Relaxed structures: VNbCN

The amount of Sb in VNbCN was varied, by putting it in place of one V atom in cells of 28 and 16 atoms. In each cell the atoms and the lattice relaxed.

Sb substituting for V in VNbCN (R3m), 14.3% Sb, relaxed in PBE (VASP):
{"group": "R3", "cell": {"a": 8.154, "c": 15.233}, "sites": [["C", "3a", 0, 0, 0.571], ["C", "9b", 0.0411, 0.2366, 0.2334], ["C", "9b", 0.14, 0.717, 0.5644], ["N", "3a", 0, 0, 0.074], ["N", "9b", 0.0518, 0.2469, 0.737], ["N", "9b", 0.1417, 0.711, 0.0743], ["Nb", "3a", 0, 0, 0.3193], ["Nb", "9b", 0.0491, 0.2426, 0.986], ["Nb", "9b", 0.1402, 0.7167, 0.3158], ["Sb", "3a", 0, 0, 0.8195], ["V", "9b", 0.0334, 0.2196, 0.4967], ["V", "9b", 0.1468, 0.6995, 0.8312]]}

Sb substituting for V in VNbCN (R3m), 25% Sb, relaxed in PBE (VASP):
{"group": "R3m", "cell": {"a": 6.215, "c": 15.465}, "sites": [["C", "3a", 0, 0, 0.0069], ["C", "9b", 0.0012, 0.5006, 0.0034], ["N", "3a", 0, 0, 0.4955], ["N", "9b", 0.1705, 0.3409, 0.8351], ["Nb", "3a", 0, 0, 0.2521], ["Nb", "9b", 0.0043, 0.5021, 0.2544], ["Sb", "3a", 0, 0, 0.7545], ["V", "9b", 0.175, 0.3499, 0.0708]]}
